Computed properties of Y2SnN (P63/mmc)

The starting structure is a calculated one from the Alexandria database (agm002292182).

Method
r2SCAN: meta-GGA DFT (our DFT code), gave the structure
PBEsol: plane-wave DFT (our DFT code), relaxed for itself
PET-OMat-S: machine-learned potential, relaxed for itself

Computing times, on virtual CPUs of a shared AMD EPYC server
Method | k-points | One run
r2SCAN (our DFT code) | 13×13×3 | 43 s on 1 CPU
r2SCAN (VASP) | 13×13×3 | not given
PBEsol (our DFT code) | 13×13×3 | 36 s on 1 CPU
r2SCAN+SOC (our DFT code) | 13×13×3 | 78 s on 1 CPU
HSE06 (our DFT code) | 12×12×3 | 44 s on 8 CPUs
PET-OMat-S | n/a | under 1 s on 1 CPU
One run is the wall time to compute the 8-atom cell from scratch, at fixed geometry with those k-points, plus any analysis of its bands, orbitals and charges, which differs between methods.

The density of states is a broadened average over interpolated bands, and can be 20% or more from the value at the Fermi level itself.

Properties
Property | r2SCAN | PBEsol | PET-OMat-S
Formation energy (eV/atom) | −1.324 | −1.304 | −1.225
Volume per atom (Å³) | 20.80 | 20.19 | 20.88
Bulk modulus (GPa) | n/a | 101 | 90
Density of states at E_F (states/eV per atom) | 0.30 | 0.29 | n/a
Shear modulus (GPa) | n/a | 63 | 58
Debye temperature from elasticity (K) | n/a | 381 | 369
Highest phonon at Γ (cm⁻¹) | n/a | 411 | 410

It has no band gap in r2SCAN, and the states at the Fermi level are mainly Y d. It has none in HSE06 either.

Stability
At 0 K, PBEsol finds no imaginary vibration at the zone centre.

Structure
data_Y2SnN
_symmetry_space_group_name_H-M 'P63/mmc'
_symmetry_Int_Tables_number 194
_cell_length_a 3.547
_cell_length_b 3.547
_cell_length_c 15.269
_cell_angle_alpha 90
_cell_angle_beta 90
_cell_angle_gamma 120
loop_
_atom_site_label
_atom_site_fract_x
_atom_site_fract_y
_atom_site_fract_z
N1 0 0 0
Y1 0.6667 0.3333 0.0861
Sn1 0.3333 0.6667 0.25